Relaxed structures: SnGe

Biaxial strain was applied to SnGe in the (0001) plane. Positive strain is tensile. The atoms and the rest of the lattice relaxed, so that the only stress is the imposed one.

SnGe (R-3m), relaxed in revTPSS (VASP):
{"group": "R-3m", "cell": {"a": 4.327, "c": 21.622}, "sites": [["Ge", "6c", 0, 0, 0.1832], ["Sn", "6c", 0, 0, 0.3061]]}

SnGe (R-3m), relaxed in LDA (CP2K):
{"group": "R-3m", "cell": {"a": 4.253, "c": 21.057}, "sites": [["Ge", "6c", 0, 0, 0.1835], ["Sn", "6c", 0, 0, 0.3072]]}

SnGe (R-3m), +1% biaxial strain in the (0001) plane, relaxed in r2SCAN (VASP):
{"group": "R-3m", "cell": {"a": 4.376, "c": 21.395}, "sites": [["Ge", "6c", 0, 0, 0.1832], ["Sn", "6c", 0, 0, 0.3072]]}

SnGe (R-3m), +1% biaxial strain in the (0001) plane, relaxed in PBEsol (VASP):
{"group": "R-3m", "cell": {"a": 4.35, "c": 21.398}, "sites": [["Ge", "6c", 0, 0, 0.1829], ["Sn", "6c", 0, 0, 0.3066]]}

SnGe (R-3m), +1% biaxial strain in the (0001) plane, relaxed in revTPSS (VASP):
{"group": "R-3m", "cell": {"a": 4.37, "c": 21.491}, "sites": [["Ge", "6c", 0, 0, 0.183], ["Sn", "6c", 0, 0, 0.3067]]}

SnGe (R-3m), +1% biaxial strain in the (0001) plane, relaxed in LDA (CP2K):
{"group": "R-3m", "cell": {"a": 4.296, "c": 20.947}, "sites": [["Ge", "6c", 0, 0, 0.1833], ["Sn", "6c", 0, 0, 0.3077]]}

SnGe (R-3m), +2% biaxial strain in the (0001) plane, relaxed in r2SCAN (VASP):
{"group": "R-3m", "cell": {"a": 4.42, "c": 21.288}, "sites": [["Ge", "6c", 0, 0, 0.1831], ["Sn", "6c", 0, 0, 0.3077]]}

SnGe (R-3m), +2% biaxial strain in the (0001) plane, relaxed in PBEsol (VASP):
{"group": "R-3m", "cell": {"a": 4.393, "c": 21.269}, "sites": [["Ge", "6c", 0, 0, 0.1826], ["Sn", "6c", 0, 0, 0.3072]]}

SnGe (R-3m), +2% biaxial strain in the (0001) plane, relaxed in revTPSS (VASP):
{"group": "R-3m", "cell": {"a": 4.413, "c": 21.358}, "sites": [["Ge", "6c", 0, 0, 0.1828], ["Sn", "6c", 0, 0, 0.3073]]}

SnGe (R-3m), +2% biaxial strain in the (0001) plane, relaxed in LDA (CP2K):
{"group": "R-3m", "cell": {"a": 4.338, "c": 20.839}, "sites": [["Ge", "6c", 0, 0, 0.1831], ["Sn", "6c", 0, 0, 0.3082]]}

SnGe (R-3m), +3% biaxial strain in the (0001) plane, relaxed in r2SCAN (VASP):
{"group": "R-3m", "cell": {"a": 4.463, "c": 21.177}, "sites": [["Ge", "6c", 0, 0, 0.1828], ["Sn", "6c", 0, 0, 0.3083]]}

SnGe (R-3m), +3% biaxial strain in the (0001) plane, relaxed in PBEsol (VASP):
{"group": "R-3m", "cell": {"a": 4.436, "c": 21.132}, "sites": [["Ge", "6c", 0, 0, 0.1823], ["Sn", "6c", 0, 0, 0.3077]]}

SnGe (R-3m), +3% biaxial strain in the (0001) plane, relaxed in revTPSS (VASP):
{"group": "R-3m", "cell": {"a": 4.457, "c": 21.215}, "sites": [["Ge", "6c", 0, 0, 0.1824], ["Sn", "6c", 0, 0, 0.3079]]}

SnGe (R-3m), +3% biaxial strain in the (0001) plane, relaxed in LDA (CP2K):
{"group": "R-3m", "cell": {"a": 4.381, "c": 20.729}, "sites": [["Ge", "6c", 0, 0, 0.1828], ["Sn", "6c", 0, 0, 0.3088]]}

SnGe (R-3m), +3% biaxial strain in the (0001) plane, other dimensions held, relaxed in r2SCAN (VASP):
{"group": "R-3m", "cell": {"a": 4.463, "c": 21.506}, "sites": [["Ge", "6c", 0, 0, 0.1833], ["Sn", "6c", 0, 0, 0.3079]]}

SnGe (R-3m), +3% biaxial strain in the (0001) plane, other dimensions held, relaxed in PBEsol (VASP):
{"group": "R-3m", "cell": {"a": 4.436, "c": 21.53}, "sites": [["Ge", "6c", 0, 0, 0.183], ["Sn", "6c", 0, 0, 0.3073]]}

SnGe (R-3m), +3% biaxial strain in the (0001) plane, other dimensions held, relaxed in revTPSS (VASP):
{"group": "R-3m", "cell": {"a": 4.457, "c": 21.622}, "sites": [["Ge", "6c", 0, 0, 0.1831], ["Sn", "6c", 0, 0, 0.3075]]}

SnGe (R-3m), +3% biaxial strain in the (0001) plane, other dimensions held, relaxed in LDA (CP2K):
{"group": "R-3m", "cell": {"a": 4.381, "c": 21.056}, "sites": [["Ge", "6c", 0, 0, 0.1833], ["Sn", "6c", 0, 0, 0.3084]]}
